Computed properties of InCuSe (Pma2)

InCuSe was built from InCuO (Pma2; itself made from Cu2O by substitution) by replacing O by Se.

VASP relaxed the cell in rVV10, with PBE PAW potentials (Cu, Se, In_d), a 520 eV cutoff, Gaussian smearing of 0.1 eV.

Computing times, on virtual CPUs of a shared Intel Xeon (Granite Rapids) server
Method | k-points | One run
rVV10 (VASP) | 4×7×3 | not given
r2SCAN (our DFT code) | 4×7×3 | 2.3 min on 1 CPU
HSE06 (our DFT code) | 2×4×2 | 3.7 min on 4 CPUs
One run is the wall time to compute the 12-atom cell from scratch, at fixed geometry with those k-points, plus any analysis of its bands, orbitals and charges, which differs between methods.

An atom moved by 1.4 Å as the cell relaxed, so its bonds may not be those that it was built with. A machine-learned potential finds that this structure, once disturbed, distorts and gains at least 69 meV per atom. The density of states is a broadened average over interpolated bands, and can be 20% or more from the value at the Fermi level itself. The geometry comes from the rVV10 functional, which tends to make lattice constants too large, by up to about 3%.

data_InCuSe
_symmetry_space_group_name_H-M 'Pma2'
_symmetry_Int_Tables_number 28
_cell_length_a 7.59
_cell_length_b 4.099
_cell_length_c 9.548
_cell_angle_alpha 90
_cell_angle_beta 90
_cell_angle_gamma 90
loop_
_atom_site_label
_atom_site_fract_x
_atom_site_fract_y
_atom_site_fract_z
Se1 0.25 0.14 0.3749
Se2 0.25 0.3359 0.0225
Cu1 0.25 0.6686 0.2304
Cu2 0 0 0.0523
In1 0 0 0.5779
In2 0.25 0.5272 0.742

Formation energy (eV/atom): rVV10 gives −0.076
Volume per atom (Å³): rVV10 gives 24.76
Density of states within 0.4 eV of E_F (states/eV per atom): rVV10 gives 0.27

It has no band gap in rVV10.